Relaxed structures: Hf3S5Te

One point defect at a time was put into Hf3S5Te: S vacancy (site 1 of 2); Te-on-S antisite (site 1 of 2); F interstitial. The perfect cell has 27 atoms. Its lattice was held, and the atoms relaxed.

Hf3S5Te (P31m), relaxed in r2SCAN+D3(BJ)-ATM:
{"group": "P31m", "cell": {"a": 6.387, "c": 6.285}, "sites": [["Hf", "3c", 0, 0.3408, 0.01], ["S", "2b", "1/3", "2/3", 0.7831], ["S", "3c", 0, 0.672, 0.2313], ["Te", "1a", 0, 0, 0.7101]]}

A neutral S vacancy (site 1 of 2) in Hf3S5Te (P31m), 27-atom cell, relaxed in r2SCAN+D3(BJ):
26
Lattice="-3.1898 -5.5249 -6.2342 -3.1898 5.5249 -6.2342 6.3796 0 -6.2342" pbc="T T T"
Te -0.032 0 -14.254
Hf -0.944 -2.112 -12.587
Hf -4.477 0 -12.552
Hf -0.944 2.112 -12.587
Hf 2.177 0 -12.399
Hf 2.116 -3.648 -12.34
Hf 2.116 3.648 -12.34
S 0.976 -1.815 -11.016
S 0.976 1.815 -11.016
Te -0.023 0 -8.035
S 3.256 -1.74 -7.697
S 3.256 1.74 -7.697
S -3.188 -1.851 -7.579
S -3.188 1.851 -7.579
S 0.031 -3.762 -7.49
S 0.031 3.762 -7.49
Hf -1.094 -1.887 -6.144
Hf 2.164 0 -6.119
Hf -1.094 1.887 -6.144
S 1.085 -1.856 -4.771
S -2.107 0 -4.751
S 1.085 1.856 -4.771
S -2.124 -3.741 -4.74
S 4.265 0 -4.724
S -2.124 3.741 -4.74
Te -0.101 0 -1.883

A neutral S vacancy (site 1 of 2) in Hf3S5Te (P31m), 27-atom cell, relaxed in rVV10:
26
Lattice="-3.2223 -5.5812 -6.2004 -3.2223 5.5812 -6.2004 6.4447 0 -6.2004" pbc="T T T"
Te -0.033 0 -14.212
Hf -0.96 -2.126 -12.515
Hf -4.499 0 -12.487
Hf -0.96 2.126 -12.515
Hf 2.14 -3.679 -12.257
Hf 2.2 0 -12.332
Hf 2.14 3.679 -12.257
S 0.987 -1.832 -10.925
S 0.987 1.832 -10.925
Te -0.027 0 -8.035
S 3.286 -1.765 -7.677
S 3.286 1.765 -7.677
S -3.223 -1.871 -7.566
S -3.223 1.871 -7.566
S 0.032 -3.793 -7.488
S 0.032 3.793 -7.488
Hf -1.106 -1.904 -6.112
Hf 2.181 0 -6.077
Hf -1.106 1.904 -6.112
S -2.139 -3.781 -4.686
S 1.091 -1.875 -4.713
S -2.13 0 -4.7
S 4.308 0 -4.669
S 1.091 1.875 -4.713
S -2.139 3.781 -4.686
Te -0.1 0 -1.896

A neutral S vacancy (site 1 of 2) in Hf3S5Te (P31m), 27-atom cell, relaxed in r2SCAN+D3(BJ)-ATM:
26
Lattice="-3.1934 -5.5311 -6.2849 -3.1934 5.5311 -6.2849 6.3868 0 -6.2849" pbc="T T T"
Te -0.03 0 -14.36
Hf -0.943 -2.115 -12.692
Hf -4.488 0 -12.656
Hf -0.943 2.115 -12.692
Hf 2.181 0 -12.5
Hf 2.118 -3.652 -12.442
Hf 2.118 3.652 -12.442
S 0.976 -1.816 -11.119
S 0.976 1.816 -11.119
Te -0.021 0 -8.086
S 3.26 -1.74 -7.747
S 3.26 1.74 -7.747
S -3.191 -1.853 -7.627
S -3.191 1.853 -7.627
S 0.031 -3.768 -7.537
S 0.031 3.768 -7.537
Hf -1.095 -1.889 -6.193
Hf 2.167 0 -6.168
Hf -1.095 1.889 -6.193
S -2.129 -3.745 -4.792
S 1.087 -1.858 -4.824
S -2.109 0 -4.801
S 4.272 0 -4.775
S 1.087 1.858 -4.824
S -2.129 3.745 -4.792
Te -0.103 0 -1.889

A neutral Te-on-S antisite (site 1 of 2) in Hf3S5Te (P31m), 27-atom cell, relaxed in r2SCAN+D3(BJ):
27
Lattice="-3.1898 -5.5249 -6.2342 -3.1898 5.5249 -6.2342 6.3796 0 -6.2342" pbc="T T T"
Te -0.007 0 -14.29
Hf -4.273 0 -12.504
Hf 2.107 -3.633 -12.424
Hf -1.069 -1.923 -12.447
Hf 2.175 0 -12.414
Hf -1.069 1.923 -12.447
Hf 2.107 3.633 -12.424
S 1.062 -1.819 -11.031
S 1.062 1.819 -11.031
Te -2.151 0 -10.616
Te 0.054 0 -8.024
S 0.008 -3.68 -7.617
S -3.183 -1.836 -7.616
S 3.192 -1.815 -7.611
S -3.183 1.836 -7.616
S 3.192 1.815 -7.611
S 0.008 3.68 -7.617
Hf -1.087 -1.88 -6.18
Hf -1.087 1.88 -6.18
Hf 2.192 0 -6.122
S -2.156 -3.709 -4.81
S 1.042 -1.809 -4.778
S -2.094 0 -4.79
S 4.315 0 -4.78
S 1.042 1.809 -4.778
S -2.156 3.709 -4.81
Te -0.044 0 -1.868

A neutral Te-on-S antisite (site 1 of 2) in Hf3S5Te (P31m), 27-atom cell, relaxed in rVV10:
27
Lattice="-3.2223 -5.5812 -6.2004 -3.2223 5.5812 -6.2004 6.4447 0 -6.2004" pbc="T T T"
Te -0.006 0 -14.253
Hf -4.319 0 -12.457
Hf -1.08 -1.942 -12.389
Hf -1.08 1.942 -12.389
Hf 2.129 -3.667 -12.348
Hf 2.197 0 -12.336
Hf 2.129 3.667 -12.348
S 1.069 -1.838 -10.942
S 1.069 1.838 -10.942
Te -2.18 0 -10.537
Te 0.068 0 -8.006
S 0.006 -3.712 -7.613
S -3.217 -1.853 -7.597
S 3.227 -1.829 -7.594
S 3.227 1.829 -7.594
S -3.217 1.853 -7.597
S 0.006 3.712 -7.613
Hf -1.099 -1.9 -6.14
Hf 2.218 0 -6.069
Hf -1.099 1.9 -6.14
S -2.174 -3.75 -4.758
S -2.174 3.75 -4.758
S 1.053 -1.833 -4.721
S -2.117 0 -4.734
S 4.362 0 -4.718
S 1.053 1.833 -4.721
Te -0.054 0 -1.896

A neutral Te-on-S antisite (site 1 of 2) in Hf3S5Te (P31m), 27-atom cell, relaxed in r2SCAN+D3(BJ)-ATM:
27
Lattice="-3.1934 -5.5311 -6.2849 -3.1934 5.5311 -6.2849 6.3868 0 -6.2849" pbc="T T T"
Te -0.01 0 -14.393
Hf -4.277 0 -12.6
Hf 2.109 -3.638 -12.527
Hf -1.069 -1.925 -12.544
Hf 2.179 0 -12.518
Hf -1.069 1.925 -12.544
Hf 2.109 3.638 -12.527
S 1.065 -1.82 -11.134
S 1.065 1.82 -11.134
Te -2.151 0 -10.711
Te 0.052 0 -8.08
S 0.009 -3.686 -7.662
S -3.186 -1.838 -7.667
S 3.194 -1.819 -7.659
S -3.186 1.838 -7.667
S 3.194 1.819 -7.659
S 0.009 3.686 -7.662
Hf -1.089 -1.882 -6.231
Hf 2.193 0 -6.175
Hf -1.089 1.882 -6.231
S -2.16 -3.713 -4.861
S -2.16 3.713 -4.861
S 1.042 -1.809 -4.83
S -2.096 0 -4.843
S 4.32 0 -4.834
S 1.042 1.809 -4.83
Te -0.042 0 -1.871

A neutral F interstitial in Hf3S5Te (P31m), 27-atom cell, relaxed in r2SCAN+D3(BJ):
28
Lattice="-3.1898 -5.5249 -6.2342 -3.1898 5.5249 -6.2342 6.3796 0 -6.2342" pbc="T T T"
Te 0.156 0 -14.164
Hf -1.089 -1.888 -12.461
Hf -1.089 1.888 -12.461
Hf 2.081 -3.641 -12.41
Hf -4.203 0 -12.431
Hf 2.081 3.641 -12.41
Hf 2.205 0 -11.787
S -2.101 0 -11.057
S 0.879 -2.038 -10.934
S 0.879 2.038 -10.934
F 2.326 0 -9.849
Te -0.042 0 -8.099
S -0.007 -3.7 -7.665
S -0.007 3.7 -7.665
S 3.196 -1.844 -7.649
S 3.196 1.844 -7.649
S -3.282 -1.717 -7.399
S -3.282 1.717 -7.399
Hf -1.081 -1.927 -6.223
Hf 2.182 0 -6.219
Hf -1.081 1.927 -6.223
S -2.132 -3.736 -4.797
S 1.054 -1.807 -4.833
S -1.734 0 -4.804
S 4.261 0 -4.784
S 1.054 1.807 -4.833
S -2.132 3.736 -4.797
Te -0.015 0 -1.837

A neutral F interstitial in Hf3S5Te (P31m), 27-atom cell, relaxed in rVV10:
28
Lattice="-3.2223 -5.5812 -6.2004 -3.2223 5.5812 -6.2004 6.4447 0 -6.2004" pbc="T T T"
Te 0.153 0 -14.136
Hf -1.1 -1.905 -12.402
Hf -4.243 0 -12.356
Hf -1.1 1.905 -12.402
Hf 2.102 -3.676 -12.34
Hf 2.102 3.676 -12.34
Hf 2.231 0 -11.728
S -2.12 0 -10.972
S 0.885 -2.052 -10.85
S 0.885 2.052 -10.85
F 2.361 0 -9.76
Te -0.047 0 -8.085
S -0.011 -3.741 -7.654
S -0.011 3.741 -7.654
S 3.229 -1.861 -7.628
S 3.229 1.861 -7.628
S -3.315 -1.739 -7.389
S -3.315 1.739 -7.389
Hf -1.092 -1.954 -6.191
Hf 2.206 0 -6.171
Hf -1.092 1.954 -6.191
S 1.063 -1.831 -4.778
S -1.749 0 -4.763
S 1.063 1.831 -4.778
S -2.155 -3.775 -4.741
S 4.308 0 -4.724
S -2.155 3.775 -4.741
Te -0.016 0 -1.861

A neutral F interstitial in Hf3S5Te (P31m), 27-atom cell, relaxed in r2SCAN+D3(BJ)-ATM:
28
Lattice="-3.1934 -5.5311 -6.2849 -3.1934 5.5311 -6.2849 6.3868 0 -6.2849" pbc="T T T"
Te 0.158 0 -14.265
Hf -1.09 -1.891 -12.562
Hf -1.09 1.891 -12.562
Hf 2.084 -3.646 -12.512
Hf -4.207 0 -12.534
Hf 2.084 3.646 -12.512
Hf 2.207 0 -11.875
S -2.102 0 -11.161
S 0.88 -2.042 -11.034
S 0.88 2.042 -11.034
F 2.325 0 -9.937
Te -0.042 0 -8.154
S -0.007 -3.702 -7.713
S 3.2 -1.847 -7.702
S 3.2 1.847 -7.702
S -0.007 3.702 -7.713
S -3.286 -1.716 -7.442
S -3.286 1.716 -7.442
Hf -1.083 -1.927 -6.271
Hf 2.184 0 -6.276
Hf -1.083 1.927 -6.271
S 1.056 -1.807 -4.886
S 1.056 1.807 -4.886
S -2.135 -3.742 -4.849
S -1.737 0 -4.848
S 4.265 0 -4.838
S -2.135 3.742 -4.849
Te -0.014 0 -1.841
